Relaxed structures: ZrC

In ZrC, a fraction x of the C atoms was replaced by O. Every composition used one cell of 8 atoms with 4 of these sites, and the atoms and the lattice relaxed.

ZrC (Fm-3m), relaxed in TM (VASP):
{"group": "Fm-3m", "cell": {"a": 4.692}, "sites": [["C", "4b", 0, 0, 0.5], ["Zr", "4a", 0, 0, 0]]}

ZrC (Fm-3m), relaxed in HISS+SOC (our DFT code):
{"group": "Fm-3m", "cell": {"a": 4.687}, "sites": [["C", "4b", 0, 0, 0.5], ["Zr", "4a", 0, 0, 0]]}

Zr4C3O (Pm-3m), relaxed in PBEsol (our DFT code):
{"group": "Pm-3m", "cell": {"a": 4.636}, "sites": [["C", "3d", 0, 0, 0.5], ["O", "1b", 0.5, 0.5, 0.5], ["Zr", "1a", 0, 0, 0], ["Zr", "3c", 0, 0.5, 0.5]]}

Zr4C3O (Pm-3m), relaxed in MS2 (VASP):
{"group": "Pm-3m", "cell": {"a": 4.662}, "sites": [["C", "3d", 0, 0, 0.5], ["O", "1b", 0.5, 0.5, 0.5], ["Zr", "1a", 0, 0, 0], ["Zr", "3c", 0, 0.5, 0.5]]}

Zr4C3O (Pm-3m), relaxed in TM (VASP):
{"group": "Pm-3m", "cell": {"a": 4.661}, "sites": [["C", "3d", 0, 0, 0.5], ["O", "1b", 0.5, 0.5, 0.5], ["Zr", "1a", 0, 0, 0], ["Zr", "3c", 0, 0.5, 0.5]]}

Zr4C3O (Pm-3m), relaxed in HSE06 (our DFT code):
{"group": "Pm-3m", "cell": {"a": 4.652}, "sites": [["C", "3d", 0, 0, 0.5], ["O", "1b", 0.5, 0.5, 0.5], ["Zr", "1a", 0, 0, 0], ["Zr", "3c", 0, 0.5, 0.5]]}

Zr4C3O (Pm-3m), relaxed in HISS+SOC (our DFT code):
{"group": "Pm-3m", "cell": {"a": 4.647}, "sites": [["C", "3d", 0, 0, 0.5], ["O", "1b", 0.5, 0.5, 0.5], ["Zr", "1a", 0, 0, 0], ["Zr", "3c", 0, 0.5, 0.5]]}

Zr2CO (P4/mmm), relaxed in AM05 (VASP):
{"group": "P4/mmm", "cell": {"a": 3.256, "c": 4.596}, "sites": [["C", "1b", 0, 0, 0.5], ["O", "1c", 0.5, 0.5, 0], ["Zr", "1a", 0, 0, 0], ["Zr", "1d", 0.5, 0.5, 0.5]]}

Zr2CO (P4/mmm), relaxed in MS2 (VASP):
{"group": "P4/mmm", "cell": {"a": 3.276, "c": 4.621}, "sites": [["C", "1b", 0, 0, 0.5], ["O", "1c", 0.5, 0.5, 0], ["Zr", "1a", 0, 0, 0], ["Zr", "1d", 0.5, 0.5, 0.5]]}

Zr2CO (P4/mmm), relaxed in TM (VASP):
{"group": "P4/mmm", "cell": {"a": 3.278, "c": 4.624}, "sites": [["C", "1b", 0, 0, 0.5], ["O", "1c", 0.5, 0.5, 0], ["Zr", "1a", 0, 0, 0], ["Zr", "1d", 0.5, 0.5, 0.5]]}

Zr2CO (P4/mmm), relaxed in HSE06 (our DFT code):
{"group": "P4/mmm", "cell": {"a": 3.271, "c": 4.601}, "sites": [["C", "1b", 0, 0, 0.5], ["O", "1c", 0.5, 0.5, 0], ["Zr", "1a", 0, 0, 0], ["Zr", "1d", 0.5, 0.5, 0.5]]}

Zr2CO (P4/mmm), relaxed in HISS+SOC (our DFT code):
{"group": "P4/mmm", "cell": {"a": 3.267, "c": 4.593}, "sites": [["C", "1b", 0, 0, 0.5], ["O", "1c", 0.5, 0.5, 0], ["Zr", "1a", 0, 0, 0], ["Zr", "1d", 0.5, 0.5, 0.5]]}

Zr2CO (P4/mmm), relaxed in LDA (CP2K):
{"group": "P4/mmm", "cell": {"a": 3.231, "c": 4.56}, "sites": [["C", "1b", 0, 0, 0.5], ["O", "1c", 0.5, 0.5, 0], ["Zr", "1a", 0, 0, 0], ["Zr", "1d", 0.5, 0.5, 0.5]]}

Zr4CO3 (Pm-3m), unstable to distortion according to a learned potential, relaxed in PBEsol (our DFT code):
{"group": "Pm-3m", "cell": {"a": 4.57}, "sites": [["C", "1b", 0.5, 0.5, 0.5], ["O", "3d", 0, 0, 0.5], ["Zr", "1a", 0, 0, 0], ["Zr", "3c", 0, 0.5, 0.5]]}

Zr4CO3 (Pm-3m), unstable to distortion according to a learned potential, relaxed in MS2 (VASP):
{"group": "Pm-3m", "cell": {"a": 4.596}, "sites": [["C", "1b", 0.5, 0.5, 0.5], ["O", "3d", 0, 0, 0.5], ["Zr", "1a", 0, 0, 0], ["Zr", "3c", 0, 0.5, 0.5]]}

Zr4CO3 (Pm-3m), unstable to distortion according to a learned potential, relaxed in TM (VASP):
{"group": "Pm-3m", "cell": {"a": 4.604}, "sites": [["C", "1b", 0.5, 0.5, 0.5], ["O", "3d", 0, 0, 0.5], ["Zr", "1a", 0, 0, 0], ["Zr", "3c", 0, 0.5, 0.5]]}

Zr4CO3 (Pm-3m), unstable to distortion according to a learned potential, relaxed in HSE06 (our DFT code):
{"group": "Pm-3m", "cell": {"a": 4.583}, "sites": [["C", "1b", 0.5, 0.5, 0.5], ["O", "3d", 0, 0, 0.5], ["Zr", "1a", 0, 0, 0], ["Zr", "3c", 0, 0.5, 0.5]]}

Zr4CO3 (Pm-3m), unstable to distortion according to a learned potential, relaxed in HISS+SOC (our DFT code):
{"group": "Pm-3m", "cell": {"a": 4.576}, "sites": [["C", "1b", 0.5, 0.5, 0.5], ["O", "3d", 0, 0, 0.5], ["Zr", "1a", 0, 0, 0], ["Zr", "3c", 0, 0.5, 0.5]]}

ZrO (Fm-3m), relaxed in MS2 (VASP):
{"group": "Fm-3m", "cell": {"a": 4.564}, "sites": [["O", "4b", 0, 0, 0.5], ["Zr", "4a", 0, 0, 0]]}

ZrO (Fm-3m), relaxed in TM (VASP):
{"group": "Fm-3m", "cell": {"a": 4.578}, "sites": [["O", "4b", 0, 0, 0.5], ["Zr", "4a", 0, 0, 0]]}

ZrO (Fm-3m), relaxed in HISS+SOC (our DFT code):
{"group": "Fm-3m", "cell": {"a": 4.539}, "sites": [["O", "4b", 0, 0, 0.5], ["Zr", "4a", 0, 0, 0]]}
